Computed properties of LaScO3 (I4/mcm)

LaScO3 was derived from LaAlO3 (I4/mcm) by replacing Al by Sc.

Method
The geometry is from PBE (our DFT code, 420 eV cutoff) under symmetry constraints. Single-point runs followed with the hybrid HSE06 (our DFT code). Values from the machine-learned potential SevenNet-0 follow a separate relaxation.

Computing times, on virtual CPUs of a shared Intel Xeon (Granite Rapids) server
Method | k-points | One run
PBE (our DFT code) | 7×7×7 | 49 s on 1 CPU
r2SCAN (VASP) | 7×7×7 | not given
HSE06 (our DFT code) | 4×4×4 | 4.2 min on 1 CPU
SevenNet-0 | n/a | under 1 s on 1 CPU
One run is the wall time to compute the 10-atom cell from scratch, at fixed geometry with those k-points, plus any analysis of its bands, orbitals and charges, which differs between methods.

A machine-learned potential finds that this structure, once disturbed, distorts and gains at least 40 meV per atom.

Structure
The crystal is tetragonal (I4/mcm). Its primitive cell in fractional coordinates:
a, b, c = 5.752, 5.752, 5.752 Å; α, β, γ = 120.24°, 120.24°, 89.58°
O 0.8241 0.3241 0.1482
O 0.1759 0.6759 0.8518
O 0.3241 0.1759 0.5
O 0.6759 0.8241 0.5
O 0.75 0.75 0
O 0.25 0.25 0
Sc 0 0 0
Sc 0.5 0.5 0
La 0.75 0.25 0.5
La 0.25 0.75 0.5

La has 8 O at 2.49 to 2.87 Å; Sc has 6 O at 2.04 to 2.11 Å.

Properties
Property | Method and value
Band gap (eV) | PBE gives 3.33, HSE06 gives 4.71
Formation energy (eV/atom) | PBE gives −3.459, SevenNet-0 gives −3.521
Volume per atom (Å³) | PBE gives 13.40, SevenNet-0 gives 13.43
Harmonic-mean electron mass (m_e) | PBE gives 0.897
Harmonic-mean hole mass (m_e) | PBE gives 0.80
Highest TO phonon at Γ (cm⁻¹) | PBE gives 716, SevenNet-0 gives 709

In PBE the gap is direct; the valence edge is mainly O p; the conduction edge is mainly La d.

Experiment
A sample of this composition has been made, with a cell that fits Pnma (Nomura (n.d.)).

Stability
At 0 K, PBE finds it unstable, with imaginary vibration at the zone centre (down to 161i cm⁻¹).